Relaxed structures: ZrPtS2Se2

The amount of I in a sheet of ZrPtS2Se2 was varied, by putting it in place of one S atom (next to 1 Pt and 2 Zr) in cells of 36, 24 and 12 atoms. In each cell the atoms and the in-plane lattice relaxed.

A sheet of ZrPtS2Se2, relaxed in r2SCAN (VASP):
6
Lattice="3.6795 0 0 0 6.1119 0 0 0 16.1558" pbc="T T F"
S 1.84 0.886 6.513
Se 0 4.164 6.601
Pt 0 0.152 7.991
Zr 1.84 2.766 8.089
Se 1.84 5.276 9.371
S 0 2.034 9.629

A sheet of ZrPtS2Se2, relaxed in LAK (VASP):
6
Lattice="3.722 0 0 0 6.2375 0 0 0 16.1558" pbc="T T F"
S 1.861 0.92 6.525
Se 0 4.259 6.598
Pt 0 0.126 7.999
Zr 1.861 2.83 8.085
Se 1.861 5.379 9.375
S 0 2.08 9.613

I substituting for S (next to 1 Pt and 2 Zr) in a sheet of ZrPtS2Se2, 8.33% I, spin-polarized, relaxed in r2SCAN (VASP):
36
Lattice="0 -12.1766 0 11.0496 6.0883 0 0 0 16.1558" pbc="T T F"
Se 0 -2.105 6.377
Se 7.345 -8.018 6.536
S 1.821 -5.274 6.496
S 5.51 -5.218 6.465
S 9.189 -5.128 6.487
Se 3.704 -1.93 6.536
S 9.229 0.814 6.496
S 5.54 0.87 6.465
S 1.86 0.961 6.487
Se 3.604 -8.107 6.655
Se 7.446 -2.019 6.655
Se 0 -8.135 6.768
Pt 0 -12.016 7.812
Pt 7.353 -5.931 7.946
Pt 3.697 0.157 7.946
Pt 0 -5.965 8.015
Pt 3.671 -5.953 7.964
Zr 1.822 -3.32 7.976
Pt 7.379 0.135 7.964
Zr 9.227 2.769 7.976
Zr 5.501 -3.356 8.057
Zr 5.549 2.732 8.057
Zr 1.855 -9.491 8.238
Zr 9.195 -3.403 8.238
Se 5.52 -6.942 9.334
Se 9.271 -6.856 9.26
Se 5.529 -0.854 9.334
Se 1.779 -0.768 9.26
Se 1.873 -6.917 9.383
Se 9.176 -0.829 9.383
S 0 -4.006 9.558
S 3.641 -4.048 9.571
S 7.408 2.04 9.571
S 7.287 -4.123 9.661
S 3.763 1.965 9.661
I 0 -9.583 10.578

I substituting for S (next to 1 Pt and 2 Zr) in a sheet of ZrPtS2Se2, 8.33% I, spin-polarized, relaxed in PBE (VASP):
36
Lattice="0 -12.1757 0 11.0873 6.0878 0 0 0 16.1558" pbc="T T F"
S 5.527 -5.217 6.445
Se 0 -2.122 6.379
S 5.56 0.871 6.445
Se 7.37 -8.025 6.535
S 1.825 -5.279 6.478
S 9.213 -5.115 6.457
Se 3.717 -1.937 6.535
S 9.263 0.808 6.478
S 1.875 0.973 6.457
Se 3.61 -8.118 6.657
Se 7.477 -2.03 6.657
Se 0 -8.144 6.772
Pt 0 -11.999 7.781
Pt 7.375 -5.911 7.937
Pt 3.712 0.176 7.937
Pt 0 -5.95 8.013
Pt 3.682 -5.936 7.959
Zr 1.827 -3.345 7.984
Pt 7.406 0.152 7.959
Zr 9.26 2.743 7.984
Zr 5.52 -3.378 8.067
Zr 5.567 2.71 8.067
Zr 1.856 -9.518 8.253
Zr 9.232 -3.43 8.253
Se 9.31 -6.842 9.246
Se 1.777 -0.754 9.246
Se 5.539 -6.944 9.328
Se 5.548 -0.856 9.328
Se 1.878 -6.928 9.383
Se 9.21 -0.84 9.383
S 0 -3.994 9.583
S 3.652 -4.039 9.596
S 7.435 2.049 9.596
S 7.309 -4.12 9.687
S 3.778 1.968 9.687
I 0 -9.525 10.609

I substituting for S (next to 1 Pt and 2 Zr) in a sheet of ZrPtS2Se2, 12.5% I, spin-polarized, relaxed in r2SCAN (VASP):
24
Lattice="7.3702 6.0812 0 -7.3702 6.0812 0 0 0 16.1558" pbc="T T F"
S -5.517 7.019 6.444
S 5.517 7.019 6.444
Se 0 10.032 6.393
S -1.816 6.908 6.49
S 1.816 6.908 6.49
Se -3.617 4.084 6.608
Se 3.617 4.084 6.608
Se 0 4.046 6.721
Pt 0 0.153 7.791
Pt -3.675 6.231 7.936
Pt 3.675 6.231 7.936
Pt 0 6.198 8.001
Zr -1.818 8.832 8.008
Zr 1.818 8.832 8.008
Zr -1.855 2.677 8.178
Zr 1.855 2.677 8.178
Se -1.883 5.232 9.348
Se 1.883 5.232 9.348
Se -5.598 5.312 9.252
Se 5.598 5.312 9.252
S -3.615 8.068 9.621
S 0 8.13 9.584
S 3.615 8.068 9.621
I 0 2.582 10.52

I substituting for S (next to 1 Pt and 2 Zr) in a sheet of ZrPtS2Se2, 12.5% I, spin-polarized, relaxed in PBE (VASP):
24
Lattice="7.4006 6.0159 0 -7.4006 6.0159 0 0 0 16.1558" pbc="T T F"
Se 0 9.891 6.315
S -5.527 6.937 6.406
S 5.527 6.937 6.406
S -1.812 6.815 6.47
S 1.812 6.815 6.47
Se -3.589 4.012 6.602
Se 3.589 4.012 6.602
Se 0 3.958 6.757
Pt 0 0.128 7.727
Pt -3.674 6.185 7.929
Pt 3.674 6.185 7.929
Pt 0 6.149 8.005
Zr -1.818 8.756 7.972
Zr 1.818 8.756 7.972
Zr -1.843 2.573 8.236
Zr 1.843 2.573 8.236
Se -5.626 5.318 9.27
Se 5.626 5.318 9.27
Se -1.881 5.161 9.361
Se 1.881 5.161 9.361
S -3.587 7.996 9.643
S 3.587 7.996 9.643
S 0 8.104 9.584
I 0 2.629 10.614

I substituting for S (next to 1 Pt and 2 Zr) in a sheet of ZrPtS2Se2, 25% I, spin-polarized, relaxed in r2SCAN (VASP):
12
Lattice="-3.6888 6.1071 0 -3.6888 -6.1071 0 0 0 16.1558" pbc="T T F"
S -5.507 0.898 6.42
S -1.87 0.898 6.42
Se -3.689 3.855 6.542
Se -3.689 -2.036 6.645
Pt -3.689 -5.942 7.752
Pt -3.689 0.125 7.912
Zr -5.53 2.678 8.108
Zr -1.848 2.678 8.108
Se -5.638 -0.798 9.202
Se -1.74 -0.798 9.202
S -3.689 1.93 9.628
I -3.689 -3.489 10.452

I substituting for S (next to 1 Pt and 2 Zr) in a sheet of ZrPtS2Se2, 25% I, spin-polarized, relaxed in PBE (VASP) (doubtful):
12
Lattice="-3.7031 6.0949 0 -3.7031 -6.0949 0 0 0 16.1558" pbc="T T F"
S -5.531 0.885 6.399
S -1.875 0.885 6.399
Se -3.703 3.844 6.536
Se -3.703 -2.035 6.653
Pt -3.703 -5.956 7.732
Pt -3.703 0.15 7.912
Zr -5.54 2.66 8.109
Zr -1.867 2.66 8.109
Se -5.651 -0.794 9.219
Se -1.755 -0.794 9.219
S -3.703 1.949 9.655
I -3.703 -3.454 10.448

I substituting for S (next to 1 Pt and 2 Zr) in a sheet of ZrPtS2Se2, 25% I, spin-polarized, relaxed in LAK (VASP):
12
Lattice="-3.734 6.2485 0 -3.734 -6.2485 0 0 0 16.1558" pbc="T T F"
S -5.593 0.931 6.444
S -1.875 0.931 6.444
Se -3.734 3.955 6.506
Se -3.734 -2.065 6.641
Pt -3.734 -6.103 7.787
Pt -3.734 0.104 7.916
Zr -5.582 2.765 8.089
Zr -1.886 2.765 8.089
Se -5.692 -0.83 9.21
Se -1.777 -0.83 9.21
S -3.734 1.991 9.606
I -3.734 -3.616 10.444
